Relaxed structures: Hf3ZrS5Te3

One point defect at a time was put into Hf3ZrS5Te3: Te-on-S antisite (site 1 of 5); S interstitial. The perfect cell has 48 atoms. Its lattice was held, and the atoms relaxed.

Hf3ZrS5Te3 (P3m1), relaxed in rVV10:
{"group": "P3m1", "cell": {"a": 3.789, "c": 24.995}, "sites": [["Hf", "1a", 0, 0, 0.2469], ["Hf", "1a", 0, 0, 0.5064], ["Hf", "1a", 0, 0, 0.7331], ["S", "1b", "1/3", "2/3", 0.1939], ["S", "1b", "1/3", "2/3", 0.4501], ["S", "1b", "1/3", "2/3", 0.6804], ["S", "1b", "1/3", "2/3", 0.9353], ["S", "1c", "2/3", "1/3", 0.5624], ["Te", "1c", "2/3", "1/3", 0.0678], ["Te", "1c", "2/3", "1/3", 0.3242], ["Te", "1c", "2/3", "1/3", 0.8104], ["Zr", "1a", 0, 0, 0.9891]]}

A neutral Te-on-S antisite (site 1 of 5) in Hf3ZrS5Te3 (P3m1), 48-atom cell, relaxed in r2SCAN+D3(BJ):
{"group": "P3m1", "cell": {"a": 7.506, "c": 25.035}, "sites": [["Hf", "1b", "1/3", "2/3", 0.2712], ["Hf", "1b", "1/3", "2/3", 0.4947], ["Hf", "1b", "1/3", "2/3", 0.7518], ["Hf", "3d", 0.3331, 0.1665, 0.2686], ["Hf", "3d", 0.3333, 0.1666, 0.7518], ["Hf", "3d", 0.3333, 0.1667, 0.4947], ["S", "1a", 0, 0, 0.3206], ["S", "1a", 0, 0, 0.5499], ["S", "1a", 0, 0, 0.8039], ["S", "1c", "2/3", "1/3", 0.4396], ["S", "3d", 0.0001, 0.5, 0.5499], ["S", "3d", 0.0007, 0.5003, 0.0599], ["S", "3d", 0.1666, 0.3333, 0.4396], ["S", "3d", 0.5, 0, 0.804], ["S", "3d", 0.5012, 0.0025, 0.3214], ["Te", "1a", 0, 0, 0.0777], ["Te", "1c", "2/3", "1/3", 0.1927], ["Te", "1c", "2/3", "1/3", 0.6763], ["Te", "1c", "2/3", "1/3", 0.9278], ["Te", "3d", 0.1661, 0.3322, 0.93], ["Te", "3d", 0.1667, 0.3334, 0.6763], ["Te", "3d", 0.1688, 0.3376, 0.194], ["Zr", "1b", "1/3", "2/3", 0.0069], ["Zr", "3d", 0.3411, 0.1706, 0.0056]]}

A neutral Te-on-S antisite (site 1 of 5) in Hf3ZrS5Te3 (P3m1), 48-atom cell, relaxed in rVV10:
{"group": "P3m1", "cell": {"a": 7.577, "c": 24.995}, "sites": [["Hf", "1b", "1/3", "2/3", 0.2728], ["Hf", "1b", "1/3", "2/3", 0.4945], ["Hf", "1b", "1/3", "2/3", 0.7515], ["Hf", "3d", 0.3329, 0.1665, 0.2695], ["Hf", "3d", 0.3333, 0.1666, 0.7515], ["Hf", "3d", 0.3333, 0.1667, 0.4945], ["S", "1a", 0, 0, 0.322], ["S", "1a", 0, 0, 0.5507], ["S", "1a", 0, 0, 0.8044], ["S", "1c", "2/3", "1/3", 0.4386], ["S", "3d", 0, 0.5, 0.8044], ["S", "3d", 0.0001, 0.5, 0.5507], ["S", "3d", 0.0006, 0.5003, 0.0611], ["S", "3d", 0.1666, 0.3332, 0.4385], ["S", "3d", 0.5015, 0.003, 0.3231], ["Te", "1a", 0, 0, 0.0788], ["Te", "1c", "2/3", "1/3", 0.1918], ["Te", "1c", "2/3", "1/3", 0.6744], ["Te", "1c", "2/3", "1/3", 0.9263], ["Te", "3d", 0.1662, 0.3323, 0.9287], ["Te", "3d", 0.1667, 0.3334, 0.6744], ["Te", "3d", 0.1694, 0.3387, 0.1934], ["Zr", "1b", "1/3", "2/3", 0.0075], ["Zr", "3d", 0.3418, 0.1709, 0.0059]]}

A neutral S interstitial in Hf3ZrS5Te3 (P3m1), 48-atom cell, relaxed in r2SCAN+D3(BJ):
49
Lattice="7.5055 0 0 -3.7528 6.5 0 0 0 25.0345" pbc="T T T"
Zr 3.573 0.168 0.37
Zr 7.327 0.17 0.393
Zr 1.701 3.418 0.434
Zr 5.452 3.42 0.37
S -0.192 2.332 1.728
S 3.593 2.326 1.72
S -2.046 5.58 1.706
S 1.695 5.6 1.728
Te 1.818 1.16 4.801
Te 5.57 1.162 4.802
Te -0.06 4.412 4.801
Te 3.695 4.412 4.801
Hf 3.698 0.075 6.69
Hf 7.451 0.075 6.689
Hf 1.822 3.325 6.688
Hf 5.574 3.324 6.69
S -0.053 2.241 7.989
S 3.698 2.241 7.989
S -1.931 5.491 7.99
S 1.822 5.49 7.989
S 1.959 1.053 10.916
S 5.709 1.052 10.917
S 0.083 4.299 10.919
S 3.833 4.298 10.917
Hf -1.793 3.217 12.296
Hf 1.961 3.215 12.297
Hf -3.668 6.465 12.288
Hf 0.082 6.466 12.295
S 0.085 2.131 13.674
S 3.839 2.13 13.683
S -1.793 5.383 13.67
S 1.961 5.382 13.671
Te 5.96 0.88 16.739
Te 2.044 0.902 16.828
Te 0.211 4.215 16.783
Te 3.969 4.258 16.818
Hf -1.66 2.948 18.532
Hf 0.335 6.42 18.557
Hf 2.062 3.148 18.659
Hf -3.371 6.285 18.917
S 3.969 2.057 19.92
S 0.185 2.098 19.989
S 2.027 5.272 20
S -2.307 4.514 20.446
S -1.303 6.313 20.483
Te 5.456 1.249 23.469
Te 1.689 1.282 23.522
Te -0.159 4.492 23.495
Te 3.55 4.498 23.518

A neutral S interstitial in Hf3ZrS5Te3 (P3m1), 48-atom cell, relaxed in rVV10:
49
Lattice="7.5773 0 0 -3.7887 6.5621 0 0 0 24.9954" pbc="T T T"
Zr 3.62 0.169 0.373
Zr 7.411 0.171 0.403
Zr 5.517 3.454 0.375
Zr 1.732 3.45 0.453
S 3.643 2.345 1.741
S -0.183 2.354 1.749
S -2.051 5.633 1.724
S 1.723 5.656 1.749
Te 1.838 1.175 4.771
Te 5.626 1.177 4.773
Te -0.058 4.458 4.772
Te 3.734 4.458 4.771
Hf 3.737 0.079 6.701
Hf 7.525 0.079 6.7
Hf 1.842 3.36 6.698
Hf 5.631 3.359 6.701
S -0.05 2.265 8.011
S 3.737 2.266 8.011
S -1.946 5.547 8.012
S 1.843 5.546 8.011
S 1.973 1.067 10.872
S 5.758 1.066 10.873
S 0.079 4.344 10.876
S 3.864 4.342 10.873
Hf 1.975 3.248 12.273
Hf -1.815 3.251 12.27
Hf -3.707 6.529 12.26
Hf 0.078 6.53 12.269
S 0.081 2.154 13.669
S 3.871 2.153 13.682
S -1.816 5.437 13.666
S 1.975 5.436 13.668
Te 6.002 0.892 16.66
Te 0.206 4.245 16.712
Te 2.055 0.917 16.757
Te 4.007 4.303 16.753
Hf -1.678 2.985 18.505
Hf 0.346 6.498 18.516
Hf 2.061 3.173 18.633
Hf -3.414 6.333 18.891
S 3.99 2.062 19.907
S 0.182 2.115 19.981
S 2.037 5.325 19.986
S -2.364 4.523 20.448
S -1.328 6.339 20.46
Te 5.523 1.262 23.396
Te -0.143 4.531 23.427
Te 1.718 1.298 23.456
Te 3.588 4.542 23.458
